Relaxed structures: TiGe

The crystal structure of TiGe was changed from P63/mmc to NiAs type, zinc blende or wurtzite. The composition was held, and the atoms and the lattice relaxed within each structure's symmetry.

TiGe (P63/mmc), started as NiAs type, relaxed in PBEsol (VASP):
{"group": "P6_3/mmc", "cell": {"a": 3.535, "c": 6.422}, "sites": [["Ge", "2c", "1/3", "2/3", 0.25], ["Ti", "2a", 0, 0, 0]]}
